Crystal record: In4S3Se3 (C2)

The starting structure is that of In2S3 (R-3c), with half of the S replaced by Se in one ordered arrangement.

Method
We optimised the atoms and lattice with plane-wave HSE06 in our DFT code, keeping the symmetry. We then ran TM (VASP) on the result. For comparison we relaxed it with r2SCAN (our DFT code) and the machine-learned potential PET-MAD-S 1.6.

Computing times, on virtual CPUs of a shared AMD EPYC server
Method | k-points | One run
HSE06 (our DFT code) | 6×6×5 | 1.8 min on 8 CPUs
HSE06 (VASP) | 3×3×2 | not given
r2SCAN (our DFT code) | 6×6×5 | 2.6 min on 1 CPU
TM (VASP) | 6×6×5 | not given
HSEsol (our DFT code) | 3×3×2 | 1.8 min on 1 CPU
PET-MAD-S 1.6 | n/a | under 1 s on 1 CPU
One run is the wall time to compute the 10-atom cell from scratch, at fixed geometry with those k-points, plus any analysis of its bands, orbitals and charges, which differs between methods. Semilocal runs correct the energies, forces and stresses of HSE06 (VASP) and HSEsol (our DFT code) for a coarse k-mesh, and a single run's time leaves them out.

The formation energy's elemental references include the S8 molecule. TM is Tao and Mo's meta-GGA, which comes from an expansion of the density matrix. TM typically makes a semiconductor's gap 1.0 eV too narrow.

Structure
Monoclinic, C2 (No. 5), with a = 11.705 Å, b = 6.750 Å, c = 7.219 Å, β = 123.1°
S 2a (0, 0.045, 0), 4c (0.1485, 0.403, 0.502)
Se 4c (0.3502, 0.106, 0.005), 2b (0, 0.950, 1/2)
In 4c (0.1161, 0.746, 0.321), 4c (0.0932, 0.247, 0.814)

Properties
Band gap (eV): HSE06 gives 0.65, r2SCAN gives 0.31, TM gives 0.20
Formation energy (eV/atom): HSE06 gives −0.605, r2SCAN gives −0.697, PET-MAD-S 1.6 gives −0.694
Volume per atom (Å³): HSE06 gives 23.89, r2SCAN gives 24.06, PET-MAD-S 1.6 gives 23.99
Bulk modulus (GPa): PET-MAD-S 1.6 gives 71
Shear modulus (GPa): PET-MAD-S 1.6 gives 20
Debye temperature from elasticity (K): PET-MAD-S 1.6 gives 222
Highest phonon at Γ (cm⁻¹): PET-MAD-S 1.6 gives 305

In HSE06 the gap is indirect; the conduction edge is mainly In s.

Stability
At 0 K, PBEsol in our DFT code finds no imaginary vibration at the zone centre.